Orthorhombic PtCo2Si6 from first principles

PtCo2Si6 was derived from RuCo2Si6 (Immm; itself made from CoSi2 by substitution) by replacing Ru by Pt.

VASP relaxed the cell in PBEsol, with PBE PAW potentials (Si, Co, Pt), a 450 eV cutoff, Gaussian smearing of 0.1 eV. A copy was also relaxed with the machine-learned potential SevenNet-l3i5.

Computing times, on virtual CPUs of a shared server
Method | k-points | One run
PBEsol (VASP) | 8×8×8 | 1.9 min on 2 CPUs
LAK (VASP) | 8×8×8 | 6 min on 4 CPUs
SevenNet-l3i5 | n/a | under 1 s on 1 CPU
One run is the wall time to compute the 9-atom cell from scratch, at fixed geometry with those k-points, plus any analysis of its bands, orbitals and charges, which differs between methods.

The density of states is a broadened average over interpolated bands, and can be 20% or more from the value at the Fermi level itself. The properties listed below are for a state with no moment on Co.

The crystal is orthorhombic (Immm). Its primitive cell in POSCAR format:
PtCo2Si6
1.0
-3.8134 0 0
0 5.5933 0
1.9067 -2.7966 -5.7124
Si Co Pt
6 2 1
Direct
0.325 0.0599 0.6501
0.325 0.5902 0.6501
0.675 0.4098 0.3499
0.675 0.9401 0.3499
0 0.7766 0
0 0.2234 0
0.8311 0.8311 0.6623
0.1689 0.1689 0.3377
0.5 0.5 0

Method | Formation energy (eV/atom) | Volume per atom (Å³) | Bulk modulus (GPa) | Density of states at E_F (states/eV per atom)
PBEsol | −0.569 | 13.54 | n/a | 0.30
SevenNet-l3i5 | −0.477 | 13.73 | 152 | n/a

It has no band gap in PBEsol.

At 0 K, SevenNet-l3i5 finds no imaginary vibration in a supercell of 72 atoms.